Relaxed structures: CsKNO8Br

In CsKNO8Br, a fraction x of the Cs atoms was replaced by Rb. Every composition used one cell of 24 atoms with 2 of these sites, and the atoms and the lattice relaxed.

CsKNO8Br (F222), relaxed in PBE (VASP):
{"group": "F222", "cell": {"a": 7.919, "b": 7.92, "c": 14.207}, "sites": [["Br", "4b", 0, 0, 0.5], ["Cs", "4a", 0, 0, 0], ["K", "4d", 0.25, 0.25, 0.75], ["N", "4c", 0.25, 0.25, 0.25], ["O", "16k", 0.1214, 0.1214, 0.5657], ["O", "16k", 0.1505, 0.1503, 0.1955]]}

KRbNO8Br (F222), relaxed in PBE (VASP):
{"group": "F222", "cell": {"a": 7.709, "b": 7.71, "c": 14.039}, "sites": [["Br", "4b", 0, 0, 0.5], ["K", "4d", 0.25, 0.25, 0.75], ["N", "4c", 0.25, 0.25, 0.25], ["O", "16k", 0.1252, 0.1251, 0.5659], ["O", "16k", 0.1478, 0.1478, 0.1947], ["Rb", "4a", 0, 0, 0]]}
